Relaxed structures: ZnS

In ZnS, every Zn atom was replaced by Be, Mg or Cd. Each began in the structure of ZnS, and the atoms and the lattice relaxed within its symmetry.

MgS (F-43m), relaxed in PBEsol+D3(BJ) (GPAW):
{"group": "F-43m", "cell": {"a": 5.597}, "sites": [["Mg", "4a", 0, 0, 0], ["S", "4c", 0.25, 0.25, 0.25]]}

CdS (F-43m), relaxed in PBEsol+D3(BJ) (GPAW):
{"group": "F-43m", "cell": {"a": 5.763}, "sites": [["Cd", "4a", 0, 0, 0], ["S", "4c", 0.25, 0.25, 0.25]]}
